Relaxed structures from a DFT study of Mg on Sb's site in Sb2Te3 (R-3m)

They can include metastable forms and reference structures, such as a clean host or a free molecule. Learned potentials proposed many of the starting structures, and made any amorphous part.

A periodic cell (MgSb19Te30, charge -1), relaxed in r2SCAN+rVV10:
50
Lattice="10.7161 -3.7122 0 -4.2864 2.4748 -10.3073 0 14.8487 0" pbc="T T T"
Te 0.058 2.443 -10.27
Te 4.231 2.449 -10.265
Te 2.154 13.679 -10.295
Mg 2.134 1.223 -8.408
Sb 6.395 1.212 -8.282
Sb 0.02 4.926 -8.309
Sb 4.249 4.923 -8.317
Sb -2.15 8.656 -8.342
Sb 2.138 8.666 -8.346
Sb 6.433 8.661 -8.344
Sb 0.01 12.408 -8.332
Sb 4.291 12.396 -8.329
Sb -2.101 16.064 -8.332
Te 4.211 0.043 -6.718
Te 2.115 3.63 -6.734
Te 0.035 14.875 -6.729
Te -2.149 3.718 -6.601
Te 6.407 3.731 -6.613
Te -0.02 7.445 -6.628
Te 4.265 7.435 -6.644
Te 6.414 11.136 -6.645
Te -2.16 11.16 -6.637
Te 2.128 11.164 -6.63
Te 6.448 -1.245 -3.715
Te 0.032 2.477 -3.671
Te 4.317 2.464 -3.665
Te 8.592 2.459 -3.685
Te 2.15 6.183 -3.663
Te 6.44 6.176 -3.687
Te 0.012 9.894 -3.687
Te 4.302 9.901 -3.685
Te 8.594 9.913 -3.689
Te 2.163 13.614 -3.688
Sb 8.584 -2.461 -1.976
Sb 6.444 1.237 -1.97
Sb 8.562 4.958 -1.982
Sb 2.13 8.656 -1.967
Sb 6.444 8.677 -1.982
Sb 0.001 12.394 -1.979
Sb 4.296 12.379 -1.999
Sb 2.153 1.244 -1.948
Sb -0.009 4.948 -1.945
Sb 4.272 4.955 -1.948
Te 0.004 0.011 -0.012
Te 2.133 3.719 -0.003
Te 6.43 3.713 -0.002
Te 10.708 3.71 -0.015
Te 4.281 7.425 0
Te 8.562 7.425 -0.015
Te 2.144 11.152 -0.009

A periodic cell (MgSb37Te57, charge -1), relaxed in r2SCAN+rVV10:
95
Lattice="-4.2864 9.8991 -10.3073 -15.0026 3.7122 0 -4.2864 12.3739 10.3073" pbc="T T T"
Te -4.292 9.898 -10.296
Sb -17.16 12.366 -8.335
Sb -12.867 12.368 -8.339
Sb -8.584 12.372 -8.339
Te -4.289 7.416 -6.651
Te -15.002 11.139 -6.653
Te -10.714 11.137 -6.654
Te -6.433 11.137 -6.655
Te -17.147 14.848 -6.654
Te -12.859 14.836 -6.658
Te -8.572 14.853 -6.638
Te -12.872 17.309 -3.655
Te -10.715 6.187 -3.639
Te -6.421 6.189 -3.629
Te -17.146 9.906 -3.633
Te -12.856 9.904 -3.632
Te -8.563 9.902 -3.631
Te -4.287 9.904 -3.639
Te -15.008 13.608 -3.616
Te -10.704 13.603 -3.631
Te -6.428 13.612 -3.628
Te -17.153 17.309 -3.61
Te -8.564 17.321 -3.629
Sb -12.858 4.954 -1.963
Sb -10.699 8.671 -1.953
Sb -12.864 19.787 -1.961
Sb -8.576 19.8 -1.955
Sb -8.558 4.955 -1.95
Sb -4.272 4.971 -1.938
Sb -14.99 8.663 -1.95
Sb -6.405 8.674 -1.937
Sb -17.132 12.375 -1.945
Sb -12.835 12.378 -1.931
Sb -8.559 12.377 -1.941
Sb -19.287 16.085 -1.937
Sb -15.005 16.079 -1.924
Sb -10.716 16.083 -1.94
Sb -6.426 16.088 -1.941
Sb -17.138 19.804 -1.936
Te -10.719 3.707 0.005
Te -6.432 3.706 -0.001
Te -2.143 3.711 0.006
Te -12.858 7.422 0.005
Te -8.572 7.419 0.01
Te -4.291 7.489 0.041
Te -15.001 11.134 0.009
Te -10.711 11.131 0.006
Te -6.377 11.092 0.047
Te -12.844 14.838 0.02
Te -8.579 14.845 0.007
Te -19.29 18.555 0.021
Te -15 18.565 0.023
Te -10.723 18.554 0.015
Te -21.436 22.271 0.016
Te -17.148 22.268 0.012
Te -12.862 22.268 0.012
Te -17.196 14.813 0.053
Mg -4.296 9.884 1.899
Sb -15.017 6.183 1.97
Sb -10.72 6.176 1.967
Sb -6.433 6.211 1.998
Sb -17.162 9.929 1.985
Sb -12.863 9.888 1.973
Sb -8.544 9.871 1.999
Sb -15.045 13.57 2.011
Sb -10.719 13.587 1.981
Sb -6.411 13.568 1.997
Sb -17.193 17.29 2.008
Sb -12.892 17.297 1.975
Sb -8.59 17.298 1.977
Sb -19.306 21.019 1.979
Sb -15.022 21.016 1.978
Sb -10.737 21.017 1.973
Te -15.004 8.665 3.647
Te -10.719 8.653 3.645
Te -6.383 8.673 3.596
Te -17.212 12.403 3.571
Te -19.294 15.997 3.569
Te -12.849 12.358 3.668
Te -8.562 12.353 3.68
Te -15.012 16.066 3.676
Te -10.721 16.07 3.661
Te -6.431 16.075 3.661
Te -17.151 19.796 3.667
Te -12.865 19.785 3.661
Te -14.997 11.124 6.691
Te -10.721 11.129 6.669
Te -6.433 11.143 6.677
Te -17.154 14.843 6.668
Te -12.862 14.846 6.67
Te -8.573 14.867 6.681
Te -19.295 18.567 6.674
Sb -14.999 13.613 8.352
Sb -10.708 13.622 8.36
Sb -6.427 13.627 8.365

A periodic cell (MgSb37Te57, charge -1), relaxed in r2SCAN+rVV10:
95
Lattice="-4.2864 9.8991 -10.3073 -15.0026 3.7122 0 -4.2864 12.3739 10.3073" pbc="T T T"
Te -4.289 9.895 -10.297
Sb -17.152 12.372 -8.317
Sb -12.862 12.379 -8.317
Sb -8.579 12.378 -8.322
Te -4.292 7.418 -6.616
Te -15.005 11.141 -6.614
Te -10.721 11.138 -6.616
Te -6.438 11.139 -6.618
Te -17.155 14.849 -6.612
Te -12.863 14.852 -6.615
Te -8.574 14.86 -6.6
Te -10.713 6.183 -3.674
Te -6.421 6.19 -3.662
Te -17.146 9.906 -3.663
Te -12.853 9.899 -3.671
Te -8.563 9.898 -3.665
Te -4.283 9.899 -3.669
Te -15.004 13.609 -3.655
Te -10.705 13.605 -3.663
Te -6.421 13.603 -3.661
Te -17.148 17.308 -3.652
Te -12.876 17.305 -3.651
Te -8.574 17.319 -3.673
Sb -12.864 4.947 -1.981
Sb -8.565 4.949 -1.964
Sb -4.282 4.961 -1.956
Sb -14.998 8.656 -1.969
Sb -10.707 8.664 -1.968
Sb -17.139 12.379 -1.951
Sb -8.565 12.37 -1.957
Sb -6.438 16.084 -1.966
Sb -17.148 19.799 -1.964
Sb -12.872 19.783 -1.971
Sb -8.586 19.792 -1.978
Sb -6.413 8.669 -1.948
Sb -12.844 12.367 -1.948
Sb -19.284 16.075 -1.946
Sb -15.002 16.077 -1.949
Sb -10.719 16.073 -1.949
Te -10.719 3.707 0.007
Te -6.431 3.704 -0.002
Te -2.143 3.706 0.002
Te -12.858 7.422 0.006
Te -8.574 7.416 0.011
Te -4.29 7.484 0.045
Te -15.003 11.134 0.011
Te -10.716 11.132 0.005
Te -6.376 11.098 0.048
Te -12.849 14.84 0.014
Te -8.573 14.842 0.007
Te -19.289 18.558 0.019
Te -15 18.557 0.016
Te -10.723 18.554 0.017
Te -21.435 22.269 0.015
Te -17.148 22.269 0.012
Te -12.861 22.273 0.015
Te -17.204 14.81 0.053
Mg -4.291 9.892 1.918
Sb -15.009 6.189 1.987
Sb -10.717 6.184 1.991
Sb -6.423 6.223 2.015
Sb -17.154 9.937 2.011
Sb -12.856 9.892 1.995
Sb -8.531 9.874 2.019
Sb -15.042 13.583 2.016
Sb -10.714 13.594 1.994
Sb -6.399 13.571 2.014
Sb -17.186 17.29 2.012
Sb -12.883 17.302 1.99
Sb -8.58 17.304 1.991
Sb -19.298 21.026 1.997
Sb -15.017 21.02 1.991
Sb -10.727 21.026 1.988
Te -6.378 8.684 3.607
Te -17.202 12.402 3.608
Te -19.29 16.014 3.609
Te -15.005 8.663 3.692
Te -10.715 8.654 3.692
Te -12.86 12.365 3.697
Te -8.565 12.353 3.71
Te -15.022 16.071 3.71
Te -10.72 16.073 3.696
Te -6.433 16.075 3.694
Te -17.154 19.792 3.699
Te -12.867 19.79 3.694
Te -15 11.126 6.641
Te -10.715 11.13 6.633
Te -6.431 11.124 6.633
Te -17.151 14.84 6.626
Te -12.857 14.844 6.635
Te -8.571 14.857 6.643
Te -19.29 18.563 6.637
Sb -15.007 13.606 8.332
Sb -10.714 13.62 8.348
Sb -6.433 13.614 8.344

A periodic cell (MgSb19Te30, charge -1), relaxed in HSE06:
50
Lattice="10.7161 -3.7122 0 -4.2864 2.4748 -10.3073 0 14.8487 0" pbc="T T T"
Te 0.044 2.454 -10.278
Te 4.236 2.458 -10.276
Te 2.155 13.665 -10.3
Mg 2.134 1.219 -8.431
Sb -2.149 8.653 -8.351
Sb 2.136 8.666 -8.355
Sb 6.433 8.658 -8.35
Sb 6.392 1.209 -8.294
Sb 0.02 4.918 -8.318
Sb 4.252 4.916 -8.327
Sb 0.014 12.409 -8.345
Sb 4.291 12.399 -8.341
Sb -2.088 16.06 -8.343
Te 2.118 3.645 -6.775
Te 0.027 14.859 -6.757
Te 4.227 0.03 -6.743
Te 6.403 3.725 -6.654
Te -0.024 7.444 -6.675
Te 4.256 7.435 -6.695
Te 6.415 11.139 -6.699
Te -2.161 11.162 -6.69
Te 2.124 11.17 -6.68
Te -2.154 3.714 -6.642
Te 6.452 -1.239 -3.67
Te 0.025 2.478 -3.613
Te 4.322 2.471 -3.611
Te 8.587 2.456 -3.636
Te 2.154 6.183 -3.607
Te 6.441 6.174 -3.64
Te 0.02 9.893 -3.639
Te 4.3 9.901 -3.639
Te 8.6 9.919 -3.636
Te 2.165 13.611 -3.64
Sb 8.576 -2.459 -1.96
Sb 6.44 1.237 -1.961
Sb 8.564 4.961 -1.973
Sb 2.126 8.656 -1.955
Sb 6.444 8.673 -1.981
Sb 0.001 12.393 -1.97
Sb 4.301 12.383 -1.988
Sb 2.151 1.251 -1.947
Sb -0.007 4.958 -1.937
Sb 4.27 4.958 -1.934
Te 0.002 0.011 -0.018
Te 2.135 3.725 -0.012
Te 6.431 3.713 -0.004
Te -0.004 7.424 -0.015
Te 4.281 7.42 -0.006
Te 8.563 7.422 -0.017
Te 2.141 11.151 -0.008

A periodic cell (MgSb19Te30, net moment 1 μB), relaxed in HSE06:
50
Lattice="10.7161 -3.7122 0 -4.2864 2.4748 -10.3073 0 14.8487 0" pbc="T T T"
Te 0.047 2.455 -10.269
Te 4.241 2.47 -10.267
Te -2.143 13.643 -10.305
Te 2.16 13.665 -10.299
Mg 2.138 1.221 -8.416
Sb 6.385 1.212 -8.269
Sb 0.013 4.926 -8.303
Sb 4.236 4.926 -8.302
Sb -2.161 8.66 -8.338
Sb 2.124 8.67 -8.339
Sb 6.422 8.67 -8.331
Sb -0.004 12.408 -8.324
Sb 4.289 12.4 -8.33
Sb -2.102 16.065 -8.323
Te 2.109 3.662 -6.754
Te 4.235 0.024 -6.729
Te 4.256 7.452 -6.657
Te 6.414 11.135 -6.66
Te -2.166 11.168 -6.654
Te 2.126 11.184 -6.658
Te 0.032 14.861 -6.744
Te -2.146 3.719 -6.62
Te 6.404 3.741 -6.626
Te -0.031 7.457 -6.649
Te 6.447 -1.238 -3.681
Te 8.585 2.463 -3.654
Te 6.437 6.176 -3.673
Te 0.017 9.901 -3.654
Te 4.303 9.916 -3.667
Te 8.605 9.916 -3.661
Te 2.175 13.624 -3.659
Te 0.024 2.495 -3.63
Te 4.311 2.48 -3.637
Te 2.145 6.211 -3.62
Sb 8.584 -2.453 -1.968
Sb 6.443 1.25 -1.974
Sb 2.158 1.259 -1.955
Sb 8.561 4.968 -1.989
Sb 2.132 8.671 -1.955
Sb 6.449 8.672 -2.005
Sb 0.014 12.407 -1.968
Sb 4.311 12.391 -1.993
Sb -0.005 4.967 -1.933
Sb 4.271 4.964 -1.938
Te 0.007 0.03 -0.01
Te 2.136 3.741 -0.011
Te 6.427 3.719 -0.001
Te -0.002 7.445 -0.018
Te 4.284 7.424 -0.004
Te 8.565 7.432 -0.02

A periodic cell (MgSb19Te30, charge -1), relaxed in DD-RSH-CAM:
50
Lattice="10.7161 -3.7122 0 -4.2864 2.4748 -10.3073 0 14.8487 0" pbc="T T T"
Te 0.047 2.451 -10.276
Te 4.233 2.456 -10.272
Te 2.156 13.669 -10.299
Mg 2.133 1.22 -8.421
Sb 6.391 1.213 -8.286
Sb 0.02 4.92 -8.309
Sb 4.252 4.917 -8.318
Sb -2.15 8.655 -8.342
Sb 2.135 8.667 -8.346
Sb 6.432 8.658 -8.343
Sb 0.014 12.408 -8.338
Sb 4.288 12.398 -8.333
Sb -2.09 16.064 -8.335
Te 4.213 0.04 -6.718
Te 2.115 3.631 -6.749
Te 4.255 7.434 -6.666
Te 6.414 11.141 -6.67
Te -2.162 11.163 -6.658
Te 0.035 14.866 -6.734
Te -2.157 3.716 -6.608
Te 6.403 3.729 -6.621
Te -0.026 7.445 -6.643
Te 2.121 11.168 -6.647
Te 6.454 -1.24 -3.704
Te 8.59 2.455 -3.668
Te 6.441 6.172 -3.672
Te 0.022 9.892 -3.67
Te 4.302 9.9 -3.671
Te 8.602 9.919 -3.668
Te 2.168 13.611 -3.673
Te 0.029 2.478 -3.644
Te 4.326 2.471 -3.638
Te 2.155 6.182 -3.637
Sb 8.577 -2.459 -1.971
Sb 2.154 1.247 -1.953
Sb 6.441 1.235 -1.968
Sb 8.565 4.96 -1.982
Sb 2.128 8.655 -1.964
Sb 6.445 8.674 -1.987
Sb 0.001 12.391 -1.979
Sb 4.301 12.382 -1.997
Sb -0.009 4.956 -1.944
Sb 4.271 4.959 -1.943
Te 0.004 0.01 -0.017
Te 2.134 3.723 -0.008
Te 6.431 3.713 -0.003
Te 10.709 3.71 -0.014
Te 4.28 7.423 -0.003
Te 8.562 7.423 -0.015
Te 2.142 11.15 -0.007

A periodic cell (MgSb19Te30, net moment 1 μB), relaxed in DD-RSH-CAM:
50
Lattice="10.7161 -3.7122 0 -4.2864 2.4748 -10.3073 0 14.8487 0" pbc="T T T"
Te 0.04 2.459 -10.274
Te 4.241 2.471 -10.266
Mg 2.129 1.217 -8.403
Sb 6.39 1.219 -8.263
Sb 0.006 4.933 -8.292
Sb 4.242 4.932 -8.295
Sb -2.164 8.661 -8.328
Sb 2.123 8.673 -8.331
Sb 6.42 8.666 -8.325
Sb -0.004 12.405 -8.32
Sb 4.283 12.397 -8.321
Sb -2.105 16.071 -8.316
Te 4.223 0.037 -6.706
Te 2.106 3.651 -6.735
Te 0.028 14.862 -6.72
Te -2.155 3.72 -6.584
Te 6.399 3.742 -6.596
Te -0.034 7.46 -6.627
Te 4.253 7.452 -6.639
Te 6.412 11.137 -6.644
Te -2.169 11.165 -6.633
Te 2.121 11.18 -6.63
Te 6.46 -1.235 -3.712
Te 0.031 2.498 -3.657
Te 4.319 2.486 -3.653
Te 8.59 2.46 -3.68
Te 6.437 6.17 -3.695
Te 0.024 9.901 -3.679
Te 4.3 9.912 -3.692
Te 8.608 9.918 -3.686
Te 2.174 13.621 -3.676
Te 2.151 6.211 -3.643
Sb 8.588 -2.455 -1.983
Sb 6.445 1.246 -1.98
Sb 2.161 1.257 -1.962
Sb 8.567 4.964 -1.999
Sb 2.134 8.669 -1.964
Sb 6.45 8.672 -2.013
Sb 0.008 12.402 -1.98
Sb 4.316 12.39 -2.003
Sb -0.003 4.968 -1.943
Sb 4.272 4.965 -1.946
Te 0.013 0.025 -0.009
Te 2.132 3.738 -0.003
Te 6.426 3.72 0.001
Te -0.005 7.44 -0.012
Te 4.286 7.43 0.001
Te 8.56 7.433 -0.016
Te 2.145 11.168 0.001
Te 6.454 11.188 0
